Monoclinic Ca2Nb2O7 from first principles

The starting structure is a calculated one from the Alexandria database (agm002304012).

Structure relaxed by r2SCAN in our DFT code. Also run on that structure: the hybrid HSE06 (our DFT code).

Computing times, on virtual CPUs of a shared AMD EPYC server
Method | k-points | One run
r2SCAN (our DFT code) | 5×5×5 | 62 s on 1 CPU
rMGGAC (VASP) | 5×5×5 | not given
rSCAN (VASP) | 5×5×5 | not given
HSE06 (our DFT code) | 3×3×3 | 49 s on 1 CPU
CAM-B3LYP (our DFT code) | 3×3×3 | 65 s on 1 CPU
HSE06+BSE (VASP) | 4×4×4 | not given
One run is the wall time to compute the 11-atom cell from scratch, at fixed geometry with those k-points, plus any analysis of its bands, orbitals and charges, which differs between methods. The time of a method with +BSE in its name includes its semilocal bands and screening, but not the run whose gap it borrows.

For the thermal conductivity, force constants were fitted to randomly displaced supercells, with k-meshes of their own, for the phonons' Boltzmann equation with three-phonon, four-phonon and isotope scattering. The crystal is perfect, ordered and at its 0 K volume, and conduction and scattering by electrons are left out. With r2SCAN or PBEsol, half of about 90 measured crystals came within a fifth and nine in ten within a factor of 2, not counting the softest and most anharmonic, for which no value is given. Heat that tunnels between modes is added, by Wigner's formula. A learned potential lacks long-range dipole forces, and is typically 10 to 25% from DFT.

The crystal is monoclinic (C2/m). Its primitive cell in POSCAR format:
Ca2Nb2O7
1.0
3.3959 -4.8213 0.0037
3.3959 4.8213 0.0037
-1.0515 0 5.3698
O Ca Nb
7 2 2
Direct
0 0 0.5
0.4321 0.4321 0.7092
0.5679 0.5679 0.2908
0.0705 0.3888 0.2077
0.9295 0.6112 0.7923
0.6112 0.9295 0.7923
0.3888 0.0705 0.2077
0.6879 0.3121 0
0.3121 0.6879 0
0.2532 0.2532 0.3937
0.7468 0.7468 0.6063

Band gap (eV): r2SCAN gives 4.60, HSE06 gives 5.71
Formation energy (eV/atom): r2SCAN gives −3.172
Volume per atom (Å³): r2SCAN gives 15.99
Mean lattice thermal conductivity at 300 K (W/(m K)): r2SCAN gives 4.67

In r2SCAN the gap is indirect; the valence edge is mainly O p; the conduction edge is mainly Nb d. CAM-B3LYP typically makes a semiconductor's gap 2.5 eV too wide. The hybrid CAM-B3LYP in our DFT code disagrees on the band gap, giving 8.92 eV. Excitons were added by the Bethe-Salpeter equation (HSE06+BSE, in VASP), on PBEsol bands moved rigidly to the gap of HSE06. In tests, such excitons' binding energies lay up to 35% above those of published calculations. The ions are held still. In a polar crystal their screening weakens the real binding, at times severalfold if it is well under 1 eV. The equation's k-mesh and limited bands can put its refractive index 5% off, or 10% near the absorption edge. HSE06's gap is often 1 to 3 eV too narrow in a wide-gap crystal, and about 1 eV in a thin film, which puts the excitons too low by as much, and an index up to 15% too high. In HSE06+BSE, the lowest direct exciton's binding energy is 1.58 eV, the lowest bright exciton's energy is 4.35 eV and the mean refractive index at 589 nm is 1.98. The binding energy counts from the smallest direct gap, and that exciton is dark or weak.

At 0 K, r2SCAN finds no imaginary vibration at the zone centre.